MgV6Al2GaAs3 (P-6m2)

MgV6Al2GaAs3 was modelled from MgMn6Ga3As3 (P-6m2; itself made from MgMn6Sn6 by substitution) by replacing 66.7% of the Ga by Al in an ordered pattern, then replacing Mn by V.

PBE: plane-wave DFT (VASP), gave the structure
PET-OMat-S: machine-learned potential, relaxed for itself

Computing times, on virtual CPUs of a shared server
Method | k-points | One run
PBE (VASP) | 8×8×4 | 2.4 min on 2 CPUs
PET-OMat-S | n/a | under 1 s on 1 CPU
One run is the wall time to compute the 13-atom cell from scratch, at fixed geometry with those k-points, plus any analysis of its bands, orbitals and charges, which differs between methods.

The density of states is a broadened average over interpolated bands, and can be 20% or more from the value at the Fermi level itself.

data_MgV6Al2GaAs3
_symmetry_space_group_name_H-M 'P-6m2'
_symmetry_Int_Tables_number 187
_cell_length_a 5.165
_cell_length_b 5.165
_cell_length_c 8.847
_cell_angle_alpha 90
_cell_angle_beta 90
_cell_angle_gamma 120
loop_
_atom_site_label
_atom_site_fract_x
_atom_site_fract_y
_atom_site_fract_z
Mg1 0 0 0
V1 0.002 0.501 0.2473
Al1 0.3333 0.6667 0
Al2 0.6667 0.3333 0.5
Ga1 0.3333 0.6667 0.5
As1 0 0 0.2979
As2 0.6667 0.3333 0

At 0 K, PET-OMat-S finds no imaginary vibration in a supercell of 52 atoms.

Property | Method and value
Formation energy (eV/atom) | PBE gives −0.257, PET-OMat-S gives −0.252
Volume per atom (Å³) | PBE gives 15.72, PET-OMat-S gives 15.61
Bulk modulus (GPa) | PET-OMat-S gives 103
Density of states within 0.4 eV of E_F (states/eV per atom) | PBE gives 0.67

It has no band gap in PBE, and the states at the Fermi level are mainly V d.